HgFI (P-4m2)

This crystal was built from HgClI (P-4m2; itself made from HgI2 by substitution) by replacing Cl by F.

Structure relaxed by PBE+D3(BJ) in the program Quantum ESPRESSO. Also run on that structure: the hybrid HSE06@PBE (GPAW) and TPSS (VASP). Relaxed separately: the machine-learned potential SevenNet-l3i5+D3(BJ).

Computing times, on virtual CPUs of a shared server
Method | k-points | One run
PBE+D3(BJ) (Quantum ESPRESSO) | 6×6×3 | 3.8 min on 1 CPU
TPSS (VASP) | 6×6×3 | not given
HSE06@PBE (GPAW) | 4×4×2 | not given
SevenNet-l3i5+D3(BJ) | n/a | under 1 s on 1 CPU
One run is the wall time to compute the 6-atom cell from scratch, at fixed geometry with those k-points, plus any analysis of its bands, orbitals and charges, which differs between methods.

Spin-orbit coupling is left out of the properties listed below, though the crystal holds Hg and I. The formation energy's elemental references include the I2 molecule.

data_HgFI
_symmetry_space_group_name_H-M 'P-4m2'
_symmetry_Int_Tables_number 115
_cell_length_a 4.249
_cell_length_b 4.249
_cell_length_c 8.881
_cell_angle_alpha 90
_cell_angle_beta 90
_cell_angle_gamma 90
loop_
_atom_site_label
_atom_site_fract_x
_atom_site_fract_y
_atom_site_fract_z
F1 0.5 0 0.0916
I1 0 0.5 0.293
Hg1 0 0 0.5
Hg2 0.5 0.5 0

At 0 K, SevenNet-l3i5+D3(BJ) finds a vibration that is very soft or unstable.

Property | PBE+D3(BJ) | HSE06@PBE | SevenNet-l3i5+D3(BJ) | TPSS
Band gap (eV) | 0.56 | 1.42 | n/a | 0.74
Formation energy (eV/atom) | −0.959 | n/a | −0.959 | n/a
Volume per atom (Å³) | 26.73 | n/a | 28.26 | n/a

In PBE+D3(BJ) the valence edge is mainly I p. Local-orbital LDA in the program SIESTA disagrees on the volume per atom, giving 24.67 Å³.